Sc4GaPS2 (P2/m)

Sc4GaPS2 was built from Y4GaPS2 (P2/m) by replacing Y by Sc.

We optimised the atoms and lattice with plane-wave r2SCAN, keeping the symmetry. For comparison we relaxed it with PBEsol.

Computing times, on virtual CPUs of a shared AMD EPYC server
Method | k-points | One run
r2SCAN | 6×11×6 | 72 s on 1 CPU
PBEsol | 6×11×6 | 50 s on 1 CPU
r2SCAN+SOC | 6×11×6 | 1.8 min on 2 CPUs
HSE06 | 5×9×5 | 46 s on 4 CPUs
HISS+SOC | 5×9×5 | 2.1 min on 16 CPUs
One run is the wall time to compute the 8-atom cell from scratch, at fixed geometry with those k-points, plus any analysis of its bands, orbitals and charges, which differs between methods.

The formation energy's elemental references include orthorhombic P and the S8 molecule. The resistivity is only the part that phonons cause in a perfect, ordered crystal, by the Boltzmann equation with harmonic phonons and no thermal expansion. In tests, half of 74 compounds measured 1.1 to 2 times r2SCAN's value, or 1.2 to 2.1 times PBEsol's, in part from their defects. A quarter measured more, carbides often several times as much, and a few about a third less than was computed. The mean over directions is the inverse of the mean conductivity, and is near a polycrystal's value.

Property | Method and value
Formation energy (eV/atom) | r2SCAN gives −1.651, PBEsol gives −1.525
Volume per atom (Å³) | r2SCAN gives 18.84, PBEsol gives 18.08
Resistivity from phonons at 300 K (mean over directions), in μΩ cm | r2SCAN gives 27.1, PBEsol gives 28.6
Bulk modulus (GPa) | PBEsol gives 95

It has no band gap in r2SCAN, and the states at the Fermi level are mainly Sc d. It has none in HSE06 or HISS+SOC either.

At 0 K, r2SCAN finds no imaginary vibration in a supercell of 96 atoms.

The crystal is monoclinic (P2/m). Its primitive cell in JSON:
{"lattice_angstrom": [[6.5339, 0.0, 0.0005], [0.0, 3.6824, 0.0], [-2.1149, 0.0, 6.2624]], "species": ["P", "S", "S", "Ga", "Sc", "Sc", "Sc", "Sc"], "fractional": [[0.5, 0.5, 0.0], [0.0, 0.5, 0.5], [0.5, 0.0, 0.5], [0.0, 0.0, 0.0], [0.2544, 0.0, 0.7566], [0.7456, 0.0, 0.2434], [0.2572, 0.5, 0.2548], [0.7428, 0.5, 0.7452]]}